Relaxed structures: K2VBr6

In K2VBr6, the spins of the V atoms were started parallel, alternating in sign from one plane of V to the next, or absent. Indices refer to the conventional cell of the ordered crystal (Fm-3m). The atoms, the lattice and the sizes of the moments relaxed in each state.

K2VBr6 (Fm-3m), spins ferromagnetic, relaxed in PBEsol (GPAW):
{"group": "Fm-3m", "cell": {"a": 10.155}, "sites": [["Br", "24e", 0, 0, 0.2428], ["K", "8c", 0.25, 0.25, 0.25], ["V", "4a", 0, 0, 0]]}

K2VBr6 (started in Fm-3m), spins alternating (001) planes, relaxed in PBEsol (GPAW):
{"group": "I4/mmm", "cell": {"a": 7.215, "c": 10.097}, "sites": [["Br", "4e", 0, 0, 0.2435], ["Br", "8h", 0.242, 0.242, 0], ["K", "4d", 0, 0.5, 0.25], ["V", "2a", 0, 0, 0]]}

K2VBr6 (started in Fm-3m), spins alternating (111) planes, relaxed in PBEsol (GPAW):
{"group": "R-3m", "cell": {"a": 7.169, "c": 17.684}, "sites": [["Br", "18h", 0.009, 0.5045, 0.7471], ["K", "6c", 0, 0, 0.2497], ["V", "3a", 0, 0, 0]]}

K2VBr6 (Fm-3m), no spin, relaxed in PBEsol (GPAW):
{"group": "Fm-3m", "cell": {"a": 10.143}, "sites": [["Br", "24e", 0, 0, 0.2425], ["K", "8c", 0.25, 0.25, 0.25], ["V", "4a", 0, 0, 0]]}
